Computed properties of Sn3TiS4Se4 (P3m1)

Sn3TiS4Se4 was derived from Hf3TiS4Se4 (P3m1; itself made from HfS2 by substitution) by replacing Hf by Sn.

PBE+D3(BJ): plane-wave DFT (our DFT code), gave the structure
r2SCAN0: hybrid DFT (our DFT code), at the PBE+D3(BJ) geometry

Computing times, on virtual CPUs of a shared Intel Xeon (Granite Rapids) server
Method | k-points | One run
PBE+D3(BJ) (our DFT code) | 8×8×1 | 67 s on 1 CPU
GLLB-SC (GPAW) | 8×8×1 | not given
r2SCAN0 (our DFT code) | 5×5×1 | 4.3 min on 2 CPUs
One run is the wall time to compute the 12-atom cell from scratch, at fixed geometry with those k-points, plus any analysis of its bands, orbitals and charges, which differs between methods.

The r2SCAN0 k-mesh misses a band edge, which was reached by a step of 0.08 eV along the PBE+D3(BJ) bands. The formation energy's elemental references include the S8 molecule.

data_Sn3TiS4Se4
_symmetry_space_group_name_H-M 'P3m1'
_symmetry_Int_Tables_number 156
_cell_length_a 3.685
_cell_length_b 3.685
_cell_length_c 23.504
_cell_angle_alpha 90
_cell_angle_beta 90
_cell_angle_gamma 120
loop_
_atom_site_label
_atom_site_fract_x
_atom_site_fract_y
_atom_site_fract_z
S1 0.3333 0.6667 0.9334
S2 0.6667 0.3333 0.5598
S3 0.3333 0.6667 0.6781
S4 0.3333 0.6667 0.189
Ti1 0 0 0.5081
Se1 0.6667 0.3333 0.8107
Se2 0.6667 0.3333 0.3218
Se3 0.3333 0.6667 0.4429
Se4 0.6667 0.3333 0.0661
Sn1 0 0 0.9966
Sn2 0 0 0.7411
Sn3 0 0 0.2522

Property | Method and value
Band gap (eV) | PBE+D3(BJ) gives 0.28, r2SCAN0 gives 1.87
Formation energy (eV/atom) | PBE+D3(BJ) gives −0.625
Volume per atom (Å³) | PBE+D3(BJ) gives 23.03
Bulk modulus (GPa) | PBE+D3(BJ) gives 36

At 0 K, PBE+D3(BJ) finds no imaginary vibration at the zone centre, though the machine-learned potential PET-MAD-S 1.6+D3(BJ) finds it unstable, with imaginary vibration in a supercell of 48 atoms (down to 84i cm⁻¹).